Crystal record: Ta3W6Mo2 (C2/m)

Ta3W6Mo2 was derived from V3W6Mo2 (C2/m) by replacing V by Ta.

Structure relaxed by r2SCAN in our DFT code. Relaxed separately: the hybrid HSE06 (our DFT code), PBEsol (our DFT code) and the machine-learned potential PET-OMat-S.

Computing times, on virtual CPUs of a shared AMD EPYC server
Method | k-points | One run
r2SCAN (our DFT code) | 11×7×7 | 1.9 min on 2 CPUs
r2SCAN (VASP) | 11×7×7 | not given
PBEsol (our DFT code) | 11×7×7 | 2 min on 1 CPU
r2SCAN+rVV10 (our DFT code) | 11×7×7 | 88 s on 2 CPUs
TM (VASP) | 11×7×7 | not given
HSEsol (our DFT code) | 10×7×7 | 82 s on 16 CPUs
HSE06 (our DFT code) | 10×7×7 | 58 s on 16 CPUs
PET-OMat-S | n/a | under 1 s on 1 CPU
One run is the wall time to compute the 11-atom cell from scratch, at fixed geometry with those k-points, plus any analysis of its bands, orbitals and charges, which differs between methods.

HSE06 tends to make a metal's bands too wide and its moments too large, so a GGA is often nearer to measurement. The density of states is a broadened average over interpolated bands, and can be 20% or more from the value at the Fermi level itself.

{"space_group": "C2/m (No. 12)", "abc_angstrom": [28.724, 4.506, 2.78], "angles": [90, 93.67, 90], "sites": [["Ta", "2a", 0, 0, 0], ["Ta", "4i", 0.1811, 0, 0.4537], ["Mo", "4i", 0.5456, 0, 0.3684], ["W", "4i", 0.0906, 0, 0.7233], ["W", "4i", 0.2727, 0, 0.172], ["W", "4i", 0.6358, 0, 0.0868]]}

Property | r2SCAN | HSE06 | PBEsol | PET-OMat-S
Formation energy (eV/atom) | −0.086 | −0.090 | −0.087 | −0.080
Volume per atom (Å³) | 16.32 | 16.22 | 16.06 | 16.57
Bulk modulus (GPa) | n/a | n/a | 285 | 258
Density of states within 0.4 eV of E_F (states/eV per atom) | 0.42 | 0.35 | 0.44 | n/a
Shear modulus (GPa) | n/a | n/a | 128 | 100
Debye temperature from elasticity (K) | n/a | n/a | 359 | 320
Highest phonon at Γ (cm⁻¹) | n/a | n/a | 239 | 228

It has no band gap in r2SCAN, and the states at the Fermi level are mainly W d and Ta d. It has none in HSEsol or HSE06 either.

At 0 K, PBEsol finds no imaginary vibration at the zone centre.